Relaxed structures: Ag3AuC4N4S4

In Ag3AuC4N4S4, every Au atom was replaced by Li, Na or Cu. Each began in the structure of Ag3AuC4N4S4, and the atoms and the lattice relaxed within its symmetry.

Ag3AuC4N4S4 (P1), relaxed in PBEsol (VASP):
16
Lattice="4.369 -4.0606 -0.1426 4.4171 4.1308 -0.0988 -0.7605 0.0298 7.9288" pbc="T T T"
N 4.846 1.716 0.241
Au 5.06 -2.843 0.67
C 5.559 0.943 0.769
S 6.518 -0.183 1.474
S 1.892 -0.181 2.153
C 2.834 0.932 2.924
Ag 3.339 -2.944 3.098
N 3.522 1.701 3.486
N 4.458 -1.599 4.213
C 5.178 -0.81 4.706
Ag 4.691 2.864 4.717
S 6.151 0.333 5.369
S 1.567 0.221 6.113
C 2.502 -0.871 6.886
Ag 2.889 3.15 7.224
N 3.198 -1.628 7.458
